Relaxed structures: TlGaSe2

Films of TlGaSe2 with (100) faces were cut to different thicknesses. Each has the bulk's composition, and bare surfaces. The in-plane lattice was held at the bulk's, and all atoms relaxed.

TlGaSe2 (I4/mcm), relaxed in LDA (VASP):
{"group": "I4/mcm", "cell": {"a": 7.84, "c": 6.318}, "sites": [["Ga", "4b", 0, 0.5, 0.25], ["Se", "8h", 0.1658, 0.3342, 0], ["Tl", "4a", 0, 0, 0.25]]}

The (100) surface of TlGaSe2 (I4/mcm), 3.9 Å film, relaxed in LDA (VASP):
8
Lattice="7.8399 0 0 0 6.3175 0 0 0 15.6108" pbc="T T F"
Se 6.494 0 6.561
Se 1.346 3.159 6.561
Ga 0 1.579 7.805
Tl 3.92 1.579 7.805
Ga 0 4.738 7.805
Tl 3.92 4.738 7.805
Se 1.346 0 9.05
Se 6.494 3.159 9.05

The (100) surface of TlGaSe2 (I4/mcm), 7.8 Å film, relaxed in LDA (VASP):
16
Lattice="7.8399 0 0 0 6.3175 0 0 0 19.523" pbc="T T F"
Se 6.534 0 6.534
Se 1.306 3.159 6.534
Ga 0 1.579 7.762
Ga 0 4.738 7.762
Tl 3.92 1.579 7.934
Tl 3.92 4.738 7.934
Se 1.295 0 9.128
Se 6.545 3.159 9.128
Se 5.215 0 10.395
Se 2.625 3.159 10.395
Tl 0 1.579 11.589
Tl 0 4.738 11.589
Ga 3.92 1.579 11.761
Ga 3.92 4.738 11.761
Se 2.614 0 12.989
Se 5.226 3.159 12.989

The (100) surface of TlGaSe2 (I4/mcm), 11.7 Å film, relaxed in LDA (VASP):
24
Lattice="7.8399 0 0 0 6.3175 0 0 0 23.4353" pbc="T T F"
Se 6.544 0 6.563
Se 1.296 3.159 6.563
Ga 0 1.579 7.804
Ga 0 4.738 7.804
Tl 3.92 1.579 7.894
Tl 3.92 4.738 7.894
Se 1.323 0 9.135
Se 6.517 3.159 9.135
Se 5.205 0 10.399
Se 2.635 3.159 10.399
Tl 0 1.579 11.718
Ga 3.92 1.579 11.718
Tl 0 4.738 11.718
Ga 3.92 4.738 11.718
Se 2.635 0 13.036
Se 5.205 3.159 13.036
Se 6.517 0 14.3
Se 1.323 3.159 14.3
Tl 3.92 1.579 15.541
Tl 3.92 4.738 15.541
Ga 0 1.579 15.631
Ga 0 4.738 15.631
Se 1.296 0 16.872
Se 6.544 3.159 16.872

The (100) surface of TlGaSe2 (I4/mcm), 15.6 Å film, relaxed in LDA (VASP):
32
Lattice="7.8399 0 0 0 6.3175 0 0 0 27.3475" pbc="T T F"
Se 6.538 0 6.545
Se 1.302 3.159 6.545
Ga 0 1.579 7.78
Ga 0 4.738 7.78
Tl 3.92 1.579 7.901
Tl 3.92 4.738 7.901
Se 1.318 0 9.117
Se 6.522 3.159 9.117
Se 5.198 0 10.411
Se 2.642 3.159 10.411
Tl 0 1.579 11.677
Ga 3.92 1.579 11.741
Tl 0 4.738 11.677
Ga 3.92 4.738 11.741
Se 2.613 0 13.029
Se 5.226 3.159 13.029
Se 6.533 0 14.318
Se 1.307 3.159 14.318
Ga 0 1.579 15.606
Ga 0 4.738 15.606
Tl 3.92 1.579 15.67
Tl 3.92 4.738 15.67
Se 1.278 0 16.936
Se 6.562 3.159 16.936
Se 5.238 0 18.231
Se 2.602 3.159 18.231
Tl 0 1.579 19.446
Tl 0 4.738 19.446
Ga 3.92 1.579 19.568
Ga 3.92 4.738 19.568
Se 2.618 0 20.802
Se 5.222 3.159 20.802
